Y3ScSi6Ge6 (Cm)

Y3ScSi6Ge6 was derived from YGe3 (Cmcm) by making a 2 + 2 superlattice of Ge and Si (001) planes, then replacing 25% of the Y by Sc in an ordered pattern.

r2SCAN: meta-GGA DFT, gave the structure
PBEsol: plane-wave DFT, relaxed for itself

Computing times, on virtual CPUs of a shared AMD EPYC server
Method | k-points | One run
r2SCAN | 8×4×8 | 2.7 min on 2 CPUs
PBEsol | 8×4×8 | 2.9 min on 1 CPU
r2SCAN+SOC | 8×4×8 | 4.9 min on 8 CPUs
One run is the wall time to compute the 16-atom cell from scratch, at fixed geometry with those k-points, plus any analysis of its bands, orbitals and charges, which differs between methods.

The density of states is a broadened average over interpolated bands, and can be 20% or more from the value at the Fermi level itself. The k-mesh alone can make changes of about 3% in the density of states, so its trend here is hardly resolved.

The crystal is monoclinic (Cm). Its primitive cell in fractional coordinates:
a, b, c = 3.895, 7.644, 10.549 Å; α, β, γ = 90°, 100.64°, 90°
Si 0.5313 0.1262 0.0627
Si 0.4616 0.3666 0.9231
Si 0.3123 0.1373 0.6247
Si 0.694 0.3601 0.388
Si 0.1971 0.1313 0.3941
Si 0.8084 0.3656 0.6167
Ge 0.5333 0.6229 0.0666
Ge 0.4577 0.8842 0.9154
Ge 0.3097 0.6129 0.6194
Ge 0.6925 0.8872 0.3849
Ge 0.1925 0.619 0.385
Ge 0.8109 0.886 0.6217
Sc 0.9147 0.1298 0.8294
Y 0.9157 0.6219 0.8314
Y 0.0845 0.3715 0.169
Y 0.0839 0.8774 0.1678

At 0 K, PBEsol finds no imaginary vibration at the zone centre, though the machine-learned potential PET-OMat-S finds a vibration that is very soft or unstable. Its r2SCAN energy of mixing from Y2Si3Ge3 and Sc2Si3Ge3 in the C2/m structure is +6 meV/atom.

Formation energy (eV/atom): r2SCAN gives −0.390, PBEsol gives −0.472
Volume per atom (Å³): r2SCAN gives 19.29, PBEsol gives 18.66
Bulk modulus (GPa): r2SCAN gives 87, PBEsol gives 90
Density of states within 0.4 eV of E_F (states/eV per atom): r2SCAN gives 0.33, PBEsol gives 0.35

It has no band gap in r2SCAN, and the states at the Fermi level are mainly Ge p, Si p and Y d.